Relaxed structures: CoNiSi2

A uniaxial stress strained CoNiSi2 along [001]. Positive strain is tensile. Indices refer to the conventional cell of the ordered crystal (Pmm2). On the tetragonal axes of the simpler crystal in which Co and Ni aren't told apart, [001] is of the type <001>. The atoms and the rest of the lattice relaxed, so that the only stress is the imposed one.

CoNiSi2 (Pmm2), spin-polarized, relaxed in TPSS (VASP):
{"group": "Pmm2", "cell": {"a": 2.835, "b": 3.314, "c": 4.725}, "sites": [["Co", "1a", 0, 0, 0.3392], ["Ni", "1d", 0.5, 0.5, 0.6588], ["Si", "1a", 0, 0, 0.8428], ["Si", "1d", 0.5, 0.5, 0.1592]]}

CoNiSi2 (Pmm2), -0.5% uniaxial strain along [001], spin-polarized, relaxed in PBEsol (VASP):
{"group": "Pmm2", "cell": {"a": 2.87, "b": 3.295, "c": 4.682}, "sites": [["Co", "1a", 0, 0, 0.3381], ["Ni", "1d", 0.5, 0.5, 0.6603], ["Si", "1a", 0, 0, 0.8412], ["Si", "1d", 0.5, 0.5, 0.1604]]}

CoNiSi2 (Pmm2), -1% uniaxial strain along [001], spin-polarized, relaxed in PBEsol (VASP):
{"group": "Pmm2", "cell": {"a": 2.875, "b": 3.3, "c": 4.658}, "sites": [["Co", "1a", 0, 0, 0.3386], ["Ni", "1d", 0.5, 0.5, 0.6599], ["Si", "1a", 0, 0, 0.8413], ["Si", "1d", 0.5, 0.5, 0.1602]]}

CoNiSi2 (Pmm2), -1.5% uniaxial strain along [001], spin-polarized, relaxed in PBEsol (VASP):
{"group": "Pmm2", "cell": {"a": 2.879, "b": 3.305, "c": 4.635}, "sites": [["Co", "1a", 0, 0, 0.3391], ["Ni", "1d", 0.5, 0.5, 0.6595], ["Si", "1a", 0, 0, 0.8415], ["Si", "1d", 0.5, 0.5, 0.16]]}

CoNiSi2 (Pmm2), -1.5% uniaxial strain along [001], spin-polarized, relaxed in TPSS (VASP):
{"group": "Pmm2", "cell": {"a": 2.848, "b": 3.327, "c": 4.654}, "sites": [["Co", "1a", 0, 0, 0.3406], ["Ni", "1d", 0.5, 0.5, 0.6578], ["Si", "1a", 0, 0, 0.8431], ["Si", "1d", 0.5, 0.5, 0.1585]]}

CoNiSi2 (Pmm2), -1.5% uniaxial strain along [001], other dimensions held, spin-polarized, relaxed in PBEsol (VASP):
{"group": "Pmm2", "cell": {"a": 2.866, "b": 3.29, "c": 4.635}, "sites": [["Co", "1a", 0, 0, 0.3392], ["Ni", "1d", 0.5, 0.5, 0.6594], ["Si", "1a", 0, 0, 0.8417], ["Si", "1d", 0.5, 0.5, 0.1598]]}
